Relaxed structures: MgZrCo4

In MgZrCo4, every Co atom was replaced by Ni or Ru. Each began in the structure of MgZrCo4, and the atoms and the lattice relaxed within its symmetry.

MgZrCo4 (F-43m), spin-polarized, relaxed in AM05 (VASP):
{"group": "F-43m", "cell": {"a": 6.741}, "sites": [["Co", "16e", 0.1255, 0.1255, 0.6255], ["Mg", "4a", 0, 0, 0], ["Zr", "4c", 0.25, 0.25, 0.25]]}

MgZrCo4 (F-43m), spin-polarized, relaxed in HSE06 (our DFT code):
{"group": "F-43m", "cell": {"a": 7.006}, "sites": [["Co", "16e", 0.122, 0.122, 0.622], ["Mg", "4a", 0, 0, 0], ["Zr", "4c", 0.25, 0.25, 0.25]]}

MgZrNi4 (F-43m), relaxed in AM05 (VASP):
{"group": "F-43m", "cell": {"a": 6.774}, "sites": [["Mg", "4a", 0, 0, 0], ["Ni", "16e", 0.1257, 0.1257, 0.6257], ["Zr", "4c", 0.25, 0.25, 0.25]]}

MgZrRu4 (F-43m), relaxed in PBEsol (our DFT code):
{"group": "F-43m", "cell": {"a": 7.229}, "sites": [["Mg", "4a", 0, 0, 0], ["Ru", "16e", 0.1253, 0.1253, 0.6253], ["Zr", "4c", 0.25, 0.25, 0.25]]}

MgZrRu4 (F-43m), relaxed in AM05 (VASP):
{"group": "F-43m", "cell": {"a": 7.207}, "sites": [["Mg", "4a", 0, 0, 0], ["Ru", "16e", 0.1253, 0.1253, 0.6253], ["Zr", "4c", 0.25, 0.25, 0.25]]}

MgZrRu4 (F-43m), relaxed in HSE06 (our DFT code):
{"group": "F-43m", "cell": {"a": 7.227}, "sites": [["Mg", "4a", 0, 0, 0], ["Ru", "16e", 0.1248, 0.1248, 0.6248], ["Zr", "4c", 0.25, 0.25, 0.25]]}

MgZrRu4 (F-43m), held on the lattice of MgZrCo4, relaxed in r2SCAN (our DFT code):
{"group": "F-43m", "cell": {"a": 6.867}, "sites": [["Mg", "4a", 0, 0, 0], ["Ru", "16e", 0.1254, 0.1254, 0.6254], ["Zr", "4c", 0.25, 0.25, 0.25]]}

MgZrRu4 (F-43m), held on the lattice of MgZrCo4, relaxed in PBEsol (our DFT code):
{"group": "F-43m", "cell": {"a": 6.749}, "sites": [["Mg", "4a", 0, 0, 0], ["Ru", "16e", 0.1254, 0.1254, 0.6254], ["Zr", "4c", 0.25, 0.25, 0.25]]}

MgZrRu4 (F-43m), held on the lattice of MgZrCo4, relaxed in AM05 (VASP):
{"group": "F-43m", "cell": {"a": 6.741}, "sites": [["Mg", "4a", 0, 0, 0], ["Ru", "16e", 0.1254, 0.1254, 0.6254], ["Zr", "4c", 0.25, 0.25, 0.25]]}

MgZrRu4 (F-43m), held on the lattice of MgZrCo4, relaxed in HSE06 (our DFT code):
{"group": "F-43m", "cell": {"a": 7.009}, "sites": [["Mg", "4a", 0, 0, 0], ["Ru", "16e", 0.125, 0.125, 0.625], ["Zr", "4c", 0.25, 0.25, 0.25]]}
